Relaxed structures: KMgP

Superlattices of KMgP and KMgAs were built with (100) interfaces. Each has n planes of P and then n of As, and n was varied. Each stands free: its atoms and lattice relaxed, so the two kinds of layer share one in-plane lattice. The two pure crystals are given unstrained, in the same structure.

KMgP (P4/nmm), relaxed in r2SCAN (VASP):
{"group": "P4/nmm", "origin": 2, "cell": {"a": 4.441, "c": 7.565}, "sites": [["K", "2c", 0.25, 0.25, 0.6401], ["Mg", "2a", 0.25, 0.75, 0], ["P", "2c", 0.25, 0.25, 0.1847]]}

KMgP (P4/nmm), relaxed in LDA (SIESTA):
{"group": "P4/nmm", "origin": 2, "cell": {"a": 4.38, "c": 7.387}, "sites": [["K", "2c", 0.25, 0.25, 0.6399], ["Mg", "2a", 0.25, 0.75, 0], ["P", "2c", 0.25, 0.25, 0.1935]]}

K2Mg2AsP (P4mm), 1 + 1 superlattice, relaxed in r2SCAN (VASP):
{"group": "P4mm", "cell": {"a": 4.493, "c": 7.666}, "sites": [["As", "1a", 0, 0, 0.81], ["K", "1a", 0, 0, 0.3576], ["K", "1b", 0.5, 0.5, 0.6397], ["Mg", "2c", 0, 0.5, 0.004], ["P", "1b", 0.5, 0.5, 0.1847]]}

K2Mg2AsP (P4mm), 1 + 1 superlattice, relaxed in PBEsol (VASP):
{"group": "P4mm", "cell": {"a": 4.473, "c": 7.634}, "sites": [["As", "1a", 0, 0, 0.8065], ["K", "1a", 0, 0, 0.3565], ["K", "1b", 0.5, 0.5, 0.6406], ["Mg", "2c", 0, 0.5, 0.0042], ["P", "1b", 0.5, 0.5, 0.188]]}

K2Mg2AsP (P4mm), 1 + 1 superlattice, relaxed in LDA (SIESTA):
{"group": "P4mm", "cell": {"a": 4.428, "c": 7.485}, "sites": [["As", "1a", 0, 0, 0.8015], ["K", "1a", 0, 0, 0.3572], ["K", "1b", 0.5, 0.5, 0.6393], ["Mg", "2c", 0, 0.5, 0.0041], ["P", "1b", 0.5, 0.5, 0.1938]]}

K2Mg2AsP (P21/m), 2 + 2 superlattice, relaxed in PBEsol (VASP):
{"group": "P2_1/m", "cell": {"a": 7.637, "b": 4.473, "c": 8.946, "beta": 90.02}, "sites": [["As", "2e", 0.196, 0.75, 0.6258], ["K", "2e", 0.3556, 0.25, 0.3719], ["K", "2e", 0.3597, 0.25, 0.8781], ["Mg", "2e", 0.0013, 0.25, 0.1219], ["Mg", "2e", 0.0013, 0.75, 0.3717], ["P", "2e", 0.1853, 0.75, 0.1242]]}

K2Mg2AsP (P21/m), 2 + 2 superlattice, relaxed in LDA (SIESTA):
{"group": "P2_1/m", "cell": {"a": 7.485, "b": 4.428, "c": 8.856, "beta": 90.01}, "sites": [["As", "2e", 0.201, 0.75, 0.6258], ["K", "2e", 0.3561, 0.25, 0.372], ["K", "2e", 0.3614, 0.25, 0.878], ["Mg", "2e", 0.0013, 0.75, 0.3719], ["Mg", "2e", 0.0013, 0.25, 0.122], ["P", "2e", 0.1913, 0.75, 0.1241]]}

KMgAs (P4/nmm), relaxed in r2SCAN (VASP):
{"group": "P4/nmm", "origin": 2, "cell": {"a": 4.546, "c": 7.76}, "sites": [["As", "2c", 0.25, 0.25, 0.1901], ["K", "2c", 0.25, 0.25, 0.6422], ["Mg", "2a", 0.25, 0.75, 0]]}

KMgAs (P4/nmm), relaxed in LDA (SIESTA):
{"group": "P4/nmm", "origin": 2, "cell": {"a": 4.476, "c": 7.578}, "sites": [["As", "2c", 0.25, 0.25, 0.1989], ["K", "2c", 0.25, 0.25, 0.6425], ["Mg", "2a", 0.25, 0.75, 0]]}
